Relaxed structures: ZrCo2Sb2

Hydrostatic pressure was applied to ZrCo2Sb2. The atoms and the lattice relaxed at each pressure.

ZrCo2Sb2 (P-3m1), unstable to distortion according to a learned potential, relaxed in vdW-DF3-opt2 (Quantum ESPRESSO):
{"group": "P-3m1", "cell": {"a": 4.318, "c": 5.645}, "sites": [["Co", "2d", "1/3", "2/3", 0.2222], ["Sb", "2d", "1/3", "2/3", 0.6967], ["Zr", "1a", 0, 0, 0]]}

ZrCo2Sb2 (P-3m1), unstable to distortion according to a learned potential, relaxed in AM05 (SIESTA):
{"group": "P-3m1", "cell": {"a": 4.281, "c": 5.591}, "sites": [["Co", "2d", "1/3", "2/3", 0.1991], ["Sb", "2d", "1/3", "2/3", 0.69], ["Zr", "1a", 0, 0, 0]]}

ZrCo2Sb2 (P-3m1), at 1.5 GPa, relaxed in r2SCAN (VASP):
{"group": "P-3m1", "cell": {"a": 4.307, "c": 5.604}, "sites": [["Co", "2d", "1/3", "2/3", 0.2255], ["Sb", "2d", "1/3", "2/3", 0.6954], ["Zr", "1a", 0, 0, 0]]}

ZrCo2Sb2 (P-3m1), at 1.5 GPa, relaxed in PBEsol (VASP):
{"group": "P-3m1", "cell": {"a": 4.276, "c": 5.562}, "sites": [["Co", "2d", "1/3", "2/3", 0.2188], ["Sb", "2d", "1/3", "2/3", 0.6931], ["Zr", "1a", 0, 0, 0]]}

ZrCo2Sb2 (P-3m1), at 1.5 GPa, relaxed in vdW-DF3-opt2 (Quantum ESPRESSO):
{"group": "P-3m1", "cell": {"a": 4.305, "c": 5.612}, "sites": [["Co", "2d", "1/3", "2/3", 0.2215], ["Sb", "2d", "1/3", "2/3", 0.6957], ["Zr", "1a", 0, 0, 0]]}

ZrCo2Sb2 (P-3m1), at 1.5 GPa, relaxed in AM05 (SIESTA):
{"group": "P-3m1", "cell": {"a": 4.27, "c": 5.552}, "sites": [["Co", "2d", "1/3", "2/3", 0.1994], ["Sb", "2d", "1/3", "2/3", 0.6888], ["Zr", "1a", 0, 0, 0]]}

ZrCo2Sb2 (P-3m1), at 3 GPa, relaxed in r2SCAN (VASP):
{"group": "P-3m1", "cell": {"a": 4.295, "c": 5.575}, "sites": [["Co", "2d", "1/3", "2/3", 0.2245], ["Sb", "2d", "1/3", "2/3", 0.6946], ["Zr", "1a", 0, 0, 0]]}

ZrCo2Sb2 (P-3m1), at 3 GPa, relaxed in PBEsol (VASP):
{"group": "P-3m1", "cell": {"a": 4.263, "c": 5.535}, "sites": [["Co", "2d", "1/3", "2/3", 0.2178], ["Sb", "2d", "1/3", "2/3", 0.6922], ["Zr", "1a", 0, 0, 0]]}

ZrCo2Sb2 (P-3m1), at 3 GPa, relaxed in vdW-DF3-opt2 (Quantum ESPRESSO):
{"group": "P-3m1", "cell": {"a": 4.291, "c": 5.582}, "sites": [["Co", "2d", "1/3", "2/3", 0.2206], ["Sb", "2d", "1/3", "2/3", 0.6947], ["Zr", "1a", 0, 0, 0]]}

ZrCo2Sb2 (P-3m1), at 3 GPa, relaxed in AM05 (SIESTA):
{"group": "P-3m1", "cell": {"a": 4.259, "c": 5.52}, "sites": [["Co", "2d", "1/3", "2/3", 0.1994], ["Sb", "2d", "1/3", "2/3", 0.6879], ["Zr", "1a", 0, 0, 0]]}

ZrCo2Sb2 (P-3m1), at 6 GPa, relaxed in r2SCAN (VASP):
{"group": "P-3m1", "cell": {"a": 4.27, "c": 5.521}, "sites": [["Co", "2d", "1/3", "2/3", 0.2227], ["Sb", "2d", "1/3", "2/3", 0.693], ["Zr", "1a", 0, 0, 0]]}

ZrCo2Sb2 (P-3m1), at 6 GPa, relaxed in PBEsol (VASP):
{"group": "P-3m1", "cell": {"a": 4.239, "c": 5.485}, "sites": [["Co", "2d", "1/3", "2/3", 0.2162], ["Sb", "2d", "1/3", "2/3", 0.6906], ["Zr", "1a", 0, 0, 0]]}

ZrCo2Sb2 (P-3m1), at 6 GPa, relaxed in vdW-DF3-opt2 (Quantum ESPRESSO):
{"group": "P-3m1", "cell": {"a": 4.266, "c": 5.527}, "sites": [["Co", "2d", "1/3", "2/3", 0.219], ["Sb", "2d", "1/3", "2/3", 0.693], ["Zr", "1a", 0, 0, 0]]}

ZrCo2Sb2 (P-3m1), at 6 GPa, relaxed in AM05 (SIESTA):
{"group": "P-3m1", "cell": {"a": 4.236, "c": 5.475}, "sites": [["Co", "2d", "1/3", "2/3", 0.1992], ["Sb", "2d", "1/3", "2/3", 0.6864], ["Zr", "1a", 0, 0, 0]]}
